Crystal record: Sc6Sb3AsSe2 (C2/m)

The starting structure is a calculated one from the Alexandria database (agm004637098).

Method
We optimised the atoms and lattice with plane-wave r2SCAN in our DFT code, keeping the symmetry. We then ran the hybrid HSE06 (our DFT code) on the result. For comparison we relaxed it with PBEsol (our DFT code) and the machine-learned potential PET-OMat-S.

Computing times, on virtual CPUs of a shared AMD EPYC server
Method | k-points | One run
r2SCAN (our DFT code) | 6×6×5 | 2.1 min on 1 CPU
r2SCAN (VASP) | 6×6×5 | not given
PBEsol (our DFT code) | 6×6×5 | 78 s on 1 CPU
TASK (VASP) | 6×6×5 | not given
r2SCAN+D3(BJ) (our DFT code) | 6×6×5 | 34 s on 2 CPUs
HSE06 (our DFT code) | 6×6×5 | 2.1 min on 12 CPUs
PET-OMat-S | n/a | under 1 s on 1 CPU
One run is the wall time to compute the 12-atom cell from scratch, at fixed geometry with those k-points, plus any analysis of its bands, orbitals and charges, which differs between methods.

HSE06 tends to make a metal's bands too wide and its moments too large, so a GGA is often nearer to measurement. The density of states is a broadened average over interpolated bands, and can be 20% or more from the value at the Fermi level itself.

Structure
Monoclinic, C2/m (No. 12), with a = 6.935 Å, b = 12.001 Å, c = 6.986 Å, β = 109.3°
Sc 4i (0.254, 0, 0.737), 8j (0.259, 0.1628, 0.266)
As 2d (0, 1/2, 1/2)
Se 4h (0, 0.1660, 1/2)
Sb 2a (0, 0, 0), 4g (0, 0.3306, 0)

Stability
At 0 K, PBEsol finds no imaginary vibration at the zone centre.

Properties
Formation energy (eV/atom): r2SCAN gives −1.456, PBEsol gives −1.302, PET-OMat-S gives −1.232
Volume per atom (Å³): r2SCAN gives 22.86, PBEsol gives 21.99, PET-OMat-S gives 22.99
Bulk modulus (GPa): PBEsol gives 80, PET-OMat-S gives 73
Density of states within 0.4 eV of E_F (states/eV per atom): r2SCAN gives 0.40, HSE06 gives 0.32, PBEsol gives 0.40
Shear modulus (GPa): PBEsol gives 48, PET-OMat-S gives 40
Debye temperature from elasticity (K): PBEsol gives 350, PET-OMat-S gives 324
Highest phonon at Γ (cm⁻¹): PBEsol gives 246, PET-OMat-S gives 230

It has no band gap in r2SCAN, and the states at the Fermi level are mainly Sc d. It has none in HSE06 either.